Computed properties of Sc3Cu3SeS5 (P31m)

This crystal was modelled from ScCuSe2 (P3m1) by replacing 83.3% of the Se by S in an ordered pattern.

Method
Our DFT code relaxed the cell in HSE06, with our DFT code's soft PAW datasets, plane waves to 420 eV, Gaussian smearing of 0.02 eV, and energies, forces and stresses corrected to twice the k-points along each axis by r2SCAN's change. A copy was also relaxed with r2SCAN (our DFT code) and the machine-learned potential MACE-MPA-0.

Computing times, on virtual CPUs of a shared Intel Xeon server
Method | k-points | One run
HSE06 (our DFT code) | 3×3×3 | 2.6 min on 1 CPU
r2SCAN (our DFT code) | 4×5×5 | 63 s on 1 CPU
MACE-MPA-0 | n/a | under 1 s on 1 CPU
One run is the wall time to compute the 12-atom cell from scratch, at fixed geometry with those k-points, plus any analysis of its bands, orbitals and charges, which differs between methods. Semilocal runs correct the energies, forces and stresses of HSE06 (our DFT code) for a coarse k-mesh, and a single run's time leaves them out.

The formation energy's elemental references include the S8 molecule. The HSE06 k-mesh is coarse, which can put its gap about 0.05 eV off.

Structure
The crystal is trigonal (P31m). Its primitive cell in extended XYZ format, in Å:
12
Lattice="0 0 6.1159 0 6.545 0 -5.6682 -3.2725 0" pbc="T T T"
Sc -0.018 2.192 2.45
Sc -3.779 2.161 2.45
Sc -1.872 -1.081 2.45
Cu -0.128 -0.074 6.029
Cu -3.779 0.148 6.029
Cu -1.761 3.199 6.029
S -5.666 -3.271 3.759
S -3.779 -0.003 3.759
S -1.892 3.274 3.759
S -1.889 1.091 0.918
S 0 4.363 0.918
Se -3.779 -2.182 0.801

Sc has 5 S at 2.53 to 2.66 and 1 Se at 2.75 Å; Cu has 3 S at 2.27 to 2.34 and 1 Se at 2.49 Å.

Stability
At 0 K, PBEsol in our DFT code finds no imaginary vibration at the zone centre.

Properties
Property | HSE06 | r2SCAN | MACE-MPA-0
Band gap (eV) | 1.94 | 1.06 | n/a
Formation energy (eV/atom) | −1.480 | −1.481 | −1.253
Volume per atom (Å³) | 18.91 | 18.61 | 18.91
Bulk modulus (GPa) | 81 | 88 | 80
Harmonic-mean electron mass (m_e) | n/a | 0.814 | n/a

In HSE06 the gap is indirect. VdW-DF2 in the program VASP disagrees on the volume per atom, giving 20.50 Å³.